Relaxed structures: AuCu

In AuCu, every Au atom was replaced by Ni, Rh or Ag. Each began in the structure of AuCu, and the atoms and the lattice relaxed within its symmetry.

AuCu (I41/amd), relaxed in BLYP (SIESTA):
{"group": "I4_1/amd", "origin": 2, "cell": {"a": 3.922, "c": 8.453}, "sites": [["Au", "4a", 0, 0.25, 0.875], ["Cu", "4b", 0, 0.25, 0.375]]}

NiCu (I41/amd), relaxed in r2SCAN (our DFT code):
{"group": "I4_1/amd", "origin": 2, "cell": {"a": 3.531, "c": 6.971}, "sites": [["Cu", "4b", 0, 0.25, 0.375], ["Ni", "4a", 0, 0.25, 0.875]]}

NiCu (I41/amd), relaxed in BLYP (SIESTA):
{"group": "I4_1/amd", "origin": 2, "cell": {"a": 3.623, "c": 7.176}, "sites": [["Cu", "4b", 0, 0.25, 0.375], ["Ni", "4a", 0, 0.25, 0.875]]}

RhCu (I41/amd), relaxed in BLYP (SIESTA):
{"group": "I4_1/amd", "origin": 2, "cell": {"a": 3.821, "c": 7.599}, "sites": [["Cu", "4b", 0, 0.25, 0.375], ["Rh", "4a", 0, 0.25, 0.875]]}

AgCu (I41/amd), unstable to distortion according to a learned potential, relaxed in BLYP (SIESTA):
{"group": "I4_1/amd", "origin": 2, "cell": {"a": 3.962, "c": 8.16}, "sites": [["Ag", "4a", 0, 0.25, 0.875], ["Cu", "4b", 0, 0.25, 0.375]]}

NiCu (I41/amd), held on the lattice of AuCu, spin-polarized, relaxed in r2SCAN (our DFT code):
{"group": "I4_1/amd", "origin": 2, "cell": {"a": 3.8, "c": 8.114}, "sites": [["Cu", "4b", 0, 0.25, 0.375], ["Ni", "4a", 0, 0.25, 0.875]]}

NiCu (I41/amd), held on the lattice of AuCu, spin-polarized, relaxed in PBEsol (our DFT code):
{"group": "I4_1/amd", "origin": 2, "cell": {"a": 3.777, "c": 8.034}, "sites": [["Cu", "4b", 0, 0.25, 0.375], ["Ni", "4a", 0, 0.25, 0.875]]}

NiCu (I41/amd), held on the lattice of AuCu, spin-polarized, relaxed in BLYP (SIESTA):
{"group": "I4_1/amd", "origin": 2, "cell": {"a": 3.922, "c": 8.453}, "sites": [["Cu", "4b", 0, 0.25, 0.375], ["Ni", "4a", 0, 0.25, 0.875]]}
